Crystal record: MoPtSe2Te2 (P3m1)

This crystal was derived from TaPtSe2Te2 (P3m1; itself made from PtSe2 by substitution) by replacing Ta by Mo.

How was it computed?
Structure relaxed by rev-vdW-DF2 in the program VASP.

Computing times, on virtual CPUs of a shared server
Method | k-points | One run
rev-vdW-DF2 (VASP) | 12×12×4 | 2.1 min on 6 CPUs
One run is the wall time to compute the 6-atom cell from scratch, at fixed geometry with those k-points, plus any analysis of its bands, orbitals and charges, which differs between methods.

A machine-learned potential finds that this structure, once disturbed, distorts and gains at least 85 meV per atom. The density of states is a broadened average over interpolated bands, and can be 20% or more from the value at the Fermi level itself. The orbitals' densities at the program's own Fermi level add up to more than the rev-vdW-DF2 density of states. Two such values in three are over 10% too low, and some by half.

Where are the atoms?
The crystal is trigonal (P3m1). Its primitive cell in extended XYZ format, in Å:
6
Lattice="3.6933 0 0 -1.8466 3.1985 0 0 0 12.123" pbc="T T T"
Se 1.847 1.066 10.457
Se 0 2.132 7.867
Te 1.847 1.066 4.604
Te 0 2.132 1.266
Mo 0 0 6.394
Pt 0 0 11.843

What does the calculation predict?
Formation energy (eV/atom): rev-vdW-DF2 gives −0.218
Volume per atom (Å³): rev-vdW-DF2 gives 23.87
Density of states at E_F (states/eV per atom): rev-vdW-DF2 gives 0.33

It has no band gap in rev-vdW-DF2.